Relaxed structures: CsFeMo2O8

One point defect at a time was put into CsFeMo2O8: O vacancy (3-fold site); Mo vacancy. The perfect cell has 36 atoms. Its lattice was held, and the atoms relaxed.

CsFeMo2O8 (P-3m1), spin-polarized, not the ground state, relaxed in PBEsol:
{"group": "P-3m1", "cell": {"a": 5.706, "c": 7.948}, "sites": [["Cs", "1a", 0, 0, 0], ["Fe", "1b", 0, 0, 0.5], ["Mo", "2d", "1/3", "2/3", 0.7153], ["O", "2d", "1/3", "2/3", 0.9326], ["O", "6i", 0.1618, 0.3235, 0.6469]]}

A neutral O vacancy (3-fold site) in CsFeMo2O8 (P-3m1), 36-atom cell, spin-polarized, not the ground state, relaxed in PBEsol:
35
Lattice="5.7056 0 7.9476 -2.8528 4.9412 7.9476 -2.8528 -4.9412 7.9476" pbc="T T T"
Fe 0.045 -0.007 3.998
O 0.03 -1.81 4.88
O 1.581 0.709 5.156
O -1.263 0.589 5.44
Cs 0.154 0.043 7.977
Cs 5.583 0.144 8.199
O 2.899 -1.615 8.468
O 0.041 3.238 8.462
Mo 2.81 -1.627 10.196
Mo -0.067 3.266 10.189
O 1.247 -0.897 10.632
O -1.519 4.201 10.633
O -0.169 1.575 10.734
O 4.179 -0.694 10.843
O -2.959 -3.188 11.126
Mo -3.239 -1.429 11.111
O -1.571 -0.831 11.188
Fe 0.041 -0.036 11.925
O -3.782 0.303 12.228
O 1.629 0.849 12.793
O 0.189 -1.671 13.154
O 1.709 -4.206 13.318
O -1.127 0.865 13.307
Mo -2.789 1.448 13.321
Mo 3.074 1.702 13.313
Mo 0.144 -3.351 13.711
O 2.802 2.288 14.902
O -3.349 1.375 14.952
O 0.023 -3.311 15.435
Cs -0.219 0.025 15.912
O 1.93 -1.07 17.477
O -0.003 1.598 18.674
O -1.449 -0.875 18.771
Fe -0.138 0.077 19.82
O 0.708 -1.818 20.145

A neutral O vacancy (3-fold site) in CsFeMo2O8 (P-3m1), 36-atom cell, spin-polarized, not the ground state, relaxed in r2SCAN:
35
Lattice="5.7172 0 8.0209 -2.8586 4.9512 8.0209 -2.8586 -4.9512 8.0209" pbc="T T T"
Fe 0.051 -0.017 4.026
O -0.004 -1.828 4.929
O 1.571 0.697 5.224
O -1.261 0.602 5.48
Cs 0.074 -0.028 8.068
O 0.028 3.238 8.548
O 2.915 -1.64 8.57
Mo 2.83 -1.623 10.297
Mo -0.071 3.266 10.273
O 1.259 -0.904 10.726
O -1.527 4.192 10.728
O -0.159 1.577 10.83
O 4.185 -0.652 10.924
O -2.928 -3.192 11.23
Mo -3.225 -1.438 11.207
O -1.561 -0.83 11.272
Fe 0.052 -0.046 12.03
O -3.762 0.279 12.359
O 1.646 0.844 12.916
O 0.147 -1.672 13.29
O -1.116 0.897 13.418
Mo -2.784 1.442 13.437
Mo 3.088 1.708 13.419
O 1.672 -4.194 13.46
Mo 0.111 -3.352 13.855
O 2.816 2.309 15
O -3.328 1.367 15.07
O -0.007 -3.307 15.574
Cs -0.2 0.065 16.065
Cs 2.739 -4.775 16.29
O 1.955 -1.087 17.651
O -1.476 -0.868 18.919
O 0.046 1.639 18.881
Fe -0.156 0.072 20.038
O 0.709 -1.842 20.301

A neutral Mo vacancy in CsFeMo2O8 (P-3m1), 36-atom cell, spin-polarized, not the ground state, relaxed in PBEsol:
35
Lattice="5.7056 0 7.9476 -2.8528 4.9412 7.9476 -2.8528 -4.9412 7.9476" pbc="T T T"
Fe -0.001 0.068 3.897
O -1.366 0.986 4.949
O -0.221 -1.552 5.121
O 1.399 0.793 5.171
Cs 0.007 0.018 7.985
Cs -2.778 4.824 7.957
O 2.772 -1.621 8.462
O -0.004 3.393 8.495
Mo 2.87 -1.66 10.19
Mo 0.085 3.355 10.22
O -3.29 -2.178 10.442
O -2.564 -3.484 10.553
O 4.342 -0.785 10.655
O 0.33 1.671 10.711
O -1.176 -0.432 10.812
O 1.42 -0.894 10.851
O -1.433 4.019 10.858
Fe -0.018 0.081 11.824
O -4.207 0.656 12.834
O 1.411 0.758 13.021
O -1.275 1.087 12.999
O 2.679 3.435 13.016
O -0.201 -1.467 13.089
O 1.495 -3.857 13.189
Mo -2.876 1.678 13.488
Mo 2.827 1.713 13.493
Mo -0.103 -3.136 13.659
O -2.955 1.582 15.214
O 2.888 1.665 15.22
O -0.148 -3.082 15.38
Cs -0.129 0.158 15.808
O 1.161 -2.259 18.473
O 0.14 1.559 18.632
O -1.362 -0.59 18.669
Fe -0.187 0.189 19.987
